Relaxed structures: RuSi

In RuSi, one Si atom in 16 was replaced by Ga, Ge or As. All runs used one cell of 32 atoms, in which the atoms and the lattice relaxed.

Ga substituting for Si in RuSi (P213), 1 in 16, relaxed in r2SCAN (VASP):
{"group": "R3", "cell": {"a": 13.314, "c": 8.203}, "sites": [["Ga", "3a", 0, 0, 0.3421], ["Ru", "3a", 0, 0, 0.6409], ["Ru", "9b", 0.0423, 0.7071, 0.4569], ["Ru", "9b", 0.0428, 0.2075, 0.4586], ["Ru", "9b", 0.1289, 0.0034, 0.1185], ["Ru", "9b", 0.1627, 0.4552, 0.4567], ["Ru", "9b", 0.1664, 0.833, 0.9607], ["Si", "9b", 0.0244, 0.8878, 0.8866], ["Si", "9b", 0.0252, 0.388, 0.8876], ["Si", "9b", 0.0298, 0.8102, 0.2206], ["Si", "9b", 0.1664, 0.8329, 0.6713], ["Si", "9b", 0.1922, 0.7203, 0.2214]]}

Ge substituting for Si in RuSi (P213), 1 in 16, relaxed in r2SCAN (VASP):
{"group": "R3", "cell": {"a": 13.333, "c": 8.191}, "sites": [["Ge", "3a", 0, 0, 0.5891], ["Ru", "3a", 0, 0, 0.8858], ["Ru", "9b", 0.0424, 0.2074, 0.7082], ["Ru", "9b", 0.0438, 0.7078, 0.7063], ["Ru", "9b", 0.1276, 0.0024, 0.3705], ["Ru", "9b", 0.1626, 0.4561, 0.7075], ["Ru", "9b", 0.1663, 0.8323, 0.2115], ["Si", "9b", 0.0247, 0.8873, 0.1367], ["Si", "9b", 0.0254, 0.3878, 0.1381], ["Si", "9b", 0.0302, 0.8078, 0.4687], ["Si", "9b", 0.1664, 0.3334, 0.9209], ["Si", "9b", 0.1914, 0.721, 0.4734]]}

As substituting for Si in RuSi (P213), 1 in 16, relaxed in r2SCAN (VASP):
{"group": "R3", "cell": {"a": 13.356, "c": 8.184}, "sites": [["As", "3a", 0, 0, 0.5859], ["Ru", "3a", 0, 0, 0.8795], ["Ru", "9b", 0.0422, 0.2082, 0.7087], ["Ru", "9b", 0.0458, 0.709, 0.7056], ["Ru", "9b", 0.1261, 0.0008, 0.3723], ["Ru", "9b", 0.1629, 0.4575, 0.7088], ["Ru", "9b", 0.1663, 0.8312, 0.2118], ["Si", "9b", 0.0246, 0.8861, 0.1364], ["Si", "9b", 0.0256, 0.3875, 0.1386], ["Si", "9b", 0.0311, 0.8054, 0.4663], ["Si", "9b", 0.1658, 0.3334, 0.9211], ["Si", "9b", 0.1903, 0.7221, 0.4753]]}

As substituting for Si in RuSi (P213), 1 in 16, relaxed in PBEsol (VASP):
{"group": "R3", "cell": {"a": 13.301, "c": 8.15}, "sites": [["As", "3a", 0, 0, 0.5871], ["Ru", "3a", 0, 0, 0.8822], ["Ru", "9b", 0.0432, 0.2074, 0.7077], ["Ru", "9b", 0.046, 0.7079, 0.7053], ["Ru", "9b", 0.1268, 0.0023, 0.3715], ["Ru", "9b", 0.1616, 0.4566, 0.708], ["Ru", "9b", 0.1665, 0.8315, 0.2139], ["Si", "9b", 0.0242, 0.886, 0.1361], ["Si", "9b", 0.0248, 0.3873, 0.138], ["Si", "9b", 0.0311, 0.8064, 0.4668], ["Si", "9b", 0.166, 0.3334, 0.9219], ["Si", "9b", 0.19, 0.7216, 0.4744]]}
